Relaxed structures: HfTe2

One point defect at a time was put into HfTe2: Te interstitial; Hf interstitial; O interstitial. The perfect cell has 24 atoms. Its lattice was held, and the atoms relaxed.

HfTe2 (P63mc), relaxed in LDA (SIESTA):
{"group": "P6_3mc", "cell": {"a": 3.855, "c": 13.239}, "sites": [["Hf", "2b", "1/3", "2/3", 0.0003], ["Te", "2a", 0, 0, 0.3662], ["Te", "2b", "1/3", "2/3", 0.6333]]}

A neutral Te interstitial in HfTe2 (P63mc), 24-atom cell, relaxed in r2SCAN+D3(BJ) (our DFT code):
{"group": "P3m1", "cell": {"a": 7.943, "c": 13.735}, "sites": [["Hf", "1a", 0, 0, 0.5057], ["Hf", "1b", "1/3", "2/3", 0.0166], ["Hf", "3d", 0.0127, 0.5064, 0.4862], ["Hf", "3d", 0.3339, 0.167, 0.0091], ["Te", "1a", 0, 0, 0.134], ["Te", "1a", 0, 0, 0.7126], ["Te", "1b", "1/3", "2/3", 0.6215], ["Te", "1c", "2/3", "1/3", 0.3662], ["Te", "1c", "2/3", "1/3", 0.8816], ["Te", "3d", 0.1598, 0.3196, 0.3666], ["Te", "3d", 0.17, 0.3401, 0.8843], ["Te", "3d", 0.3803, 0.1901, 0.6201], ["Te", "3d", 0.5016, 0.0031, 0.1369]]}

A neutral Te interstitial in HfTe2 (P63mc), 24-atom cell, relaxed in rVV10 (our DFT code):
{"group": "P3m1", "cell": {"a": 8.018, "c": 13.73}, "sites": [["Hf", "1a", 0, 0, 0.5041], ["Hf", "1b", "1/3", "2/3", 0.0195], ["Hf", "3d", 0.0155, 0.5078, 0.4857], ["Hf", "3d", 0.334, 0.167, 0.0089], ["Te", "1a", 0, 0, 0.1359], ["Te", "1a", 0, 0, 0.7143], ["Te", "1b", "1/3", "2/3", 0.6247], ["Te", "1c", "2/3", "1/3", 0.3648], ["Te", "1c", "2/3", "1/3", 0.8787], ["Te", "3d", 0.1599, 0.3199, 0.3632], ["Te", "3d", 0.1716, 0.3433, 0.8829], ["Te", "3d", 0.3813, 0.1907, 0.6215], ["Te", "3d", 0.5023, 0.0047, 0.1398]]}

A neutral Hf interstitial in HfTe2 (P63mc), 24-atom cell, relaxed in r2SCAN+D3(BJ) (our DFT code):
{"group": "P3m1", "cell": {"a": 7.943, "c": 13.735}, "sites": [["Hf", "1a", 0, 0, 0.5093], ["Hf", "1a", 0, 0, 0.7524], ["Hf", "1b", "1/3", "2/3", 0.0018], ["Hf", "3d", 0.0117, 0.5058, 0.5004], ["Hf", "3d", 0.3339, 0.167, 0.9955], ["Te", "1a", 0, 0, 0.1204], ["Te", "1b", "1/3", "2/3", 0.6324], ["Te", "1c", "2/3", "1/3", 0.382], ["Te", "1c", "2/3", "1/3", 0.8677], ["Te", "3d", 0.1644, 0.3287, 0.3755], ["Te", "3d", 0.1726, 0.3451, 0.8668], ["Te", "3d", 0.3432, 0.1716, 0.6323], ["Te", "3d", 0.5012, 0.0023, 0.1236]]}

A neutral Hf interstitial in HfTe2 (P63mc), 24-atom cell, relaxed in rVV10 (our DFT code):
{"group": "P3m1", "cell": {"a": 8.018, "c": 13.73}, "sites": [["Hf", "1a", 0, 0, 0.5057], ["Hf", "1a", 0, 0, 0.7546], ["Hf", "1b", "1/3", "2/3", 0.0068], ["Hf", "3d", 0.0131, 0.5066, 0.4974], ["Hf", "3d", 0.3339, 0.1669, 0.9979], ["Te", "1a", 0, 0, 0.125], ["Te", "1b", "1/3", "2/3", 0.6325], ["Te", "1c", "2/3", "1/3", 0.3773], ["Te", "1c", "2/3", "1/3", 0.8675], ["Te", "3d", 0.1643, 0.3285, 0.3699], ["Te", "3d", 0.1738, 0.3476, 0.8674], ["Te", "3d", 0.3434, 0.1717, 0.6315], ["Te", "3d", 0.5018, 0.0036, 0.129]]}

A neutral Hf interstitial in HfTe2 (P63mc), 24-atom cell, relaxed in LDA (SIESTA):
{"group": "P3m1", "cell": {"a": 7.71, "c": 13.239}, "sites": [["Hf", "1a", 0, 0, 0.502], ["Hf", "1a", 0, 0, 0.7601], ["Hf", "1b", "1/3", "2/3", 0.0095], ["Hf", "3d", 0.0105, 0.5053, 0.4965], ["Hf", "3d", 0.3332, 0.1666, 0.9985], ["Te", "1a", 0, 0, 0.13], ["Te", "1b", "1/3", "2/3", 0.6342], ["Te", "1c", "2/3", "1/3", 0.3701], ["Te", "1c", "2/3", "1/3", 0.8641], ["Te", "3d", 0.1647, 0.3293, 0.3642], ["Te", "3d", 0.1767, 0.3534, 0.8663], ["Te", "3d", 0.3438, 0.1719, 0.6328], ["Te", "3d", 0.5028, 0.0056, 0.1345]]}

A neutral O interstitial in HfTe2 (P63mc), 24-atom cell, relaxed in r2SCAN+D3(BJ) (our DFT code):
25
Lattice="3.9713 -6.8786 0 -7.9427 0 0 0 0 -13.7354" pbc="T T T"
Hf -3.599 -1.122 -13.554
O -1.702 -1.137 -12.824
Te -6.062 -0.142 -12.058
Te -3.921 -3.484 -12.003
Te -0.067 -3.644 -11.841
Te 1.382 -6.041 -11.644
Te -1.984 -4.509 -8.563
Te -3.988 -1.057 -8.556
Te -0.025 -1.036 -8.578
Te 1.993 -4.454 -8.511
Hf -3.98 -5.654 -6.816
Hf -0.021 -5.62 -6.814
Hf -5.951 -2.182 -6.798
Hf -1.989 -2.191 -6.824
Te -1.99 -6.763 -5.056
Te 1.989 -6.8 -5.072
Te -3.986 -3.339 -5.081
Te -0.008 -3.347 -5.072
Te -1.987 -2.518 -1.872
Te -5.823 -2.232 -1.761
Te -4.023 -5.876 -1.738
Te 0.07 -5.811 -1.711
Hf 2.058 -4.44 -0.161
Hf -2.022 -4.72 -0.057
Hf -0.034 -1.303 -0.057

A neutral O interstitial in HfTe2 (P63mc), 24-atom cell, relaxed in rVV10 (our DFT code):
25
Lattice="4.0091 -6.944 0 -8.0182 0 0 0 0 -13.73" pbc="T T T"
Hf -3.646 -1.141 -13.549
O -1.72 -1.174 -12.836
Te -3.966 -3.519 -11.956
Te -6.12 -0.139 -12.013
Te -0.072 -3.673 -11.802
Te 1.414 -6.122 -11.607
Te -2.01 -4.548 -8.592
Te -4.027 -1.061 -8.585
Te -0.021 -1.048 -8.614
Te 2.014 -4.493 -8.528
Hf -4.014 -5.703 -6.815
Hf -0.009 -5.682 -6.813
Hf -6.02 -2.186 -6.793
Hf -2.009 -2.22 -6.825
Te -4.018 -3.375 -5.051
Te 2.001 -6.861 -5.038
Te -2.009 -6.827 -5.016
Te -0.007 -3.372 -5.038
Te -2.012 -2.553 -1.91
Te -4.063 -5.929 -1.767
Te -5.881 -2.256 -1.799
Te 0.067 -5.869 -1.735
Hf 2.069 -4.482 -0.16
Hf -2.043 -4.739 -0.058
Hf -0.007 -1.301 -0.058
